Crystal record: Zn2AgGa (P4/mmm)

This crystal was modelled from Pd2AgGa (P4/mmm) by replacing Pd by Zn.

Method
We optimised the atoms and lattice with plane-wave r2SCAN in our DFT code, keeping the symmetry. For comparison we relaxed it with PBEsol (our DFT code).

Computing times, on virtual CPUs of a shared AMD EPYC server
Method | k-points | One run
r2SCAN (our DFT code) | 12×12×5 | 32 s on 1 CPU
PBEsol (our DFT code) | 12×12×5 | 26 s on 1 CPU
SCAN+rVV10 (VASP) | 12×12×5 | not given
r2SCAN+rVV10 (our DFT code) | 12×12×5 | 18 s on 1 CPU
HSE06 (our DFT code) | 10×10×4 | 47 s on 2 CPUs
RPA@r2SCAN (VASP) | n/a | not given
One run is the wall time to compute the 4-atom cell from scratch, at fixed geometry with those k-points, plus any analysis of its bands, orbitals and charges, which differs between methods. The RPA's time for a cell covers about twenty starts of its program, on the primitive cell and several k-meshes, which count as one run.

A machine-learned potential finds that this structure, once disturbed, distorts and gains at least 10 meV per atom. The plasma energy is the unscreened one, from the bands' slopes on the Fermi surface, which was sampled on a fine grid of its own, and not on the k-mesh. It is not the plasmon's energy, which is shifted by transitions between bands. Among metals that have been measured, Drude fits to optical data mostly come within 10% of such values for simple and noble metals. They are up to about 40% lower for transition metals and their compounds, and lower still for strongly correlated ones. The mean over directions is a root mean square. The product ρλ of resistivity and mean free path follows from the Fermi surface alone, which was sampled on a fine grid of its own, and not on the k-mesh. It assumes one mean free path λ for all electrons, and gives neither ρ nor λ by itself. The smaller it is, the less resistivity a thin film's or wire's surfaces add. As a guide to real films it is rough: among metals that have been measured, fits to resistivity against thickness match it for some, and are larger for most, at times tenfold. The mean over directions is a harmonic one.

Structure
The crystal is tetragonal, P4/mmm (No. 123), with a = 2.792 Å, c = 8.083 Å. Its sites are Ga 1d (1/2, 1/2, 1/2); Zn 2g (0, 0, 0.251); Ag 1c (1/2, 1/2, 0).

Properties
Formation energy (eV/atom): r2SCAN gives 0.051, PBEsol gives 0.009
Volume per atom (Å³): r2SCAN gives 15.76, PBEsol gives 15.53
Drude plasma energy (mean over directions), in eV: r2SCAN gives 9.84, PBEsol gives 9.72
Resistivity times mean free path, ρλ (mean over directions), in 10⁻¹⁶ Ω m²: r2SCAN gives 7.49, PBEsol gives 7.21

It has no band gap in r2SCAN. It has none in HSE06 either.

Stability
At 0 K, PBEsol finds it unstable against strain, though PBEsol in the program Quantum ESPRESSO finds no imaginary vibration at the zone centre. In r2SCAN it is unstable against its elements. The RPA's numerical error is about 5 meV per atom in a crystal with a clear gap and 15 in one without, or at times three times that, so it doesn't resolve smaller differences. In RPA@r2SCAN (VASP), at the r2SCAN geometry, this crystal's formation energy from the elements is 0.014 eV/atom.